Crystal record: ScAl3O6 (Pm)

ScAl3O6 was modelled from GaAl3O6 (Pm; itself made from Al2O3 by substitution) by replacing Ga by Sc.

We optimised the atoms and lattice with plane-wave PBE in VASP, keeping the symmetry. We then ran rSCAN (VASP) on the result. For comparison we relaxed it with the machine-learned potential MACE-MPA-0.

Computing times, on virtual CPUs of a shared server
Method | k-points | One run
PBE (VASP) | 5×9×5 | 1.9 min on 1 CPU
rSCAN (VASP) | 5×9×5 | 3.4 min on 2 CPUs
MACE-MPA-0 | n/a | under 1 s on 1 CPU
One run is the wall time to compute the 10-atom cell from scratch, at fixed geometry with those k-points, plus any analysis of its bands, orbitals and charges, which differs between methods.

{"space_group": "Pm (No. 6)", "abc_angstrom": [5.568, 3.004, 6.607], "angles": [90, 103.73, 90], "sites": [["O", "1a", 0.0189, 0, 0.9171], ["O", "1a", 0.4304, 0, 0.2721], ["O", "1a", 0.1701, 0, 0.5273], ["O", "1b", 0.4398, 0.5, 0.9065], ["O", "1b", 0.8621, 0.5, 0.2366], ["O", "1b", 0.6845, 0.5, 0.5703], ["Al", "1a", 0.8161, 0, 0.4024], ["Al", "1a", 0.3369, 0, 0.9977], ["Al", "1b", 0.3321, 0.5, 0.4464], ["Sc", "1b", 0.8031, 0.5, 0.9057]]}

Sc has 5 O at 1.91 to 2.16 Å.

Property | Method and value
Band gap (eV) | PBE gives 2.96, rSCAN gives 3.48
Formation energy (eV/atom) | PBE gives −2.924, MACE-MPA-0 gives −3.069
Volume per atom (Å³) | PBE gives 10.74, MACE-MPA-0 gives 10.72
Bulk modulus (GPa) | MACE-MPA-0 gives 139
Harmonic-mean electron mass (m_e) | PBE gives 0.541, rSCAN gives 0.636
Harmonic-mean hole mass (m_e) | PBE gives 2.37, rSCAN gives 2.37

In PBE the gap is indirect; the valence edge is mainly O p; the conduction edge is mainly Sc d, O s and Al s.

At 0 K, MACE-MPA-0 finds no imaginary vibration in a supercell of 20 atoms.